Computed properties of InAl3N2As2 (Cmm2)

This crystal was derived from InGa3N2As2 (Cmm2; itself made from Ga3AlN4 by substitution) by replacing Ga by Al.

PBEsol: plane-wave DFT (VASP), gave the structure
PET-OMAD-S: machine-learned potential, relaxed for itself
r2SCAN: meta-GGA DFT (VASP), relaxed for itself
OFR2: meta-GGA DFT (VASP), relaxed for itself

Computing times, on virtual CPUs of a shared Intel Xeon server
Method | k-points | One run
PBEsol (VASP) | 7×7×7 | 2.3 min on 1 CPU
r2SCAN (VASP) | 7×7×7 | 4.2 min on 1 CPU
OFR2 (VASP) | 7×7×7 | 3.6 min on 1 CPU
HSE06 (VASP) | 6×6×6 | 5.4 min on 16 CPUs
HSE12s (VASP) | 6×6×6 | 7 min on 16 CPUs
PET-OMAD-S | n/a | under 1 s on 1 CPU
One run is the wall time to compute the 8-atom cell from scratch, at fixed geometry with those k-points, plus any analysis of its bands, orbitals and charges, which differs between methods. HSE06 (VASP) takes its exact exchange from every second k-point along each axis. HSE12s (VASP) takes its exact exchange from every second k-point along each axis.

OFR2 is an orbital-free form of r2SCAN, made for metals, which takes the density's Laplacian in place of the kinetic energy density. The density of states is a broadened average over interpolated bands, and can be 20% or more from the value at the Fermi level itself.

The crystal is orthorhombic (Cmm2). Its primitive cell in extended XYZ format, in Å:
8
Lattice="3.8289 -3.2672 0 3.8289 3.2672 0 0 0 5.3692" pbc="T T T"
N 5.521 0 3.985
N 2.136 0 3.985
Al 3.829 0 4.896
Al 1.914 1.634 3.025
Al 1.914 -1.634 3.025
As 3.829 1.559 1.51
As 3.829 -1.559 1.51
In 0 0 4.91

Method | Formation energy (eV/atom) | Volume per atom (Å³) | Bulk modulus (GPa) | Density of states at E_F (states/eV per atom)
PBEsol | −0.452 | 16.79 | n/a | 0.23
PET-OMAD-S | −0.439 | 16.91 | 101 | n/a
r2SCAN | −0.569 | 16.86 | n/a | 0.14
OFR2 | −0.521 | 16.83 | n/a | 0.15

It has no band gap in PBEsol. It has none in HSE06 or HSE12s either.

At 0 K, PET-OMAD-S finds no imaginary vibration in a supercell of 64 atoms.